Crystal record: RbMgAuSe2 (P2/c)

RbMgAuSe2 was modelled from KMgAuSe2 (P2/c) by replacing K by Rb.

We optimised the atoms and lattice with plane-wave r2SCAN in our DFT code, keeping the symmetry. We then ran the hybrid HSE06 (our DFT code) on the result. For comparison we relaxed it with PBEsol (our DFT code).

Computing times, on virtual CPUs of a shared AMD EPYC server
Method | k-points | One run
r2SCAN (our DFT code) | 4×5×4 | 61 s on 1 CPU
PBEsol (our DFT code) | 4×5×4 | 30 s on 1 CPU
r2SCAN+D3(BJ)+SOC (our DFT code) | 4×5×4 | 71 s on 2 CPUs
TASK (VASP) | 4×5×4 | not given
DD-RSH-CAM (VASP) | 2×3×2 | not given
HSE06 (our DFT code) | 2×3×2 | 47 s on 1 CPU
One run is the wall time to compute the 10-atom cell from scratch, at fixed geometry with those k-points, plus any analysis of its bands, orbitals and charges, which differs between methods. One run of DD-RSH-CAM (VASP) leaves out the run for its permittivity.

The cell's proportions changed by 25% as it relaxed. To within 0.02 Å, the relaxed crystal has the higher symmetry Cmme. In a test of crystals so near a higher symmetry, about one in twenty had stopped over 1 meV per atom short of its minimum.

The crystal is monoclinic (P2/c). Its primitive cell in POSCAR format:
RbMgAuSe2
1.0
7.868 0 -0.4587
0 6.0976 0
-2.354 0 6.0914
Mg Rb Se Au
2 2 4 2
Direct
0.5 0 0.25
0.5 0 0.75
0 0.2815 0.25
0 0.7185 0.75
0.2733 0.2021 0.8867
0.7267 0.7979 0.1133
0.7267 0.2021 0.6133
0.2733 0.7979 0.3867
0.5 0.5 0
0.5 0.5 0.5

Mg has 4 Se at 2.61 Å.

Property | Method and value
Band gap (eV) | r2SCAN gives 2.54, HSE06 gives 3.01, PBEsol gives 1.99
Formation energy (eV/atom) | r2SCAN gives −1.112, PBEsol gives −0.918
Volume per atom (Å³) | r2SCAN gives 28.57, PBEsol gives 27.42
Mean static permittivity | r2SCAN gives 10.5, PBEsol gives 12.1
Bulk modulus (GPa) | PBEsol gives 22
Harmonic-mean electron mass (m_e) | r2SCAN gives 0.349, PBEsol gives 0.316

In r2SCAN the gap is nearly direct; the valence edge is mainly Au d, Au s and Se p. The hybrid DD-RSH-CAM in the program VASP disagrees on the band gap, giving 3.85 eV.

At 0 K, r2SCAN finds no imaginary vibration at the zone centre.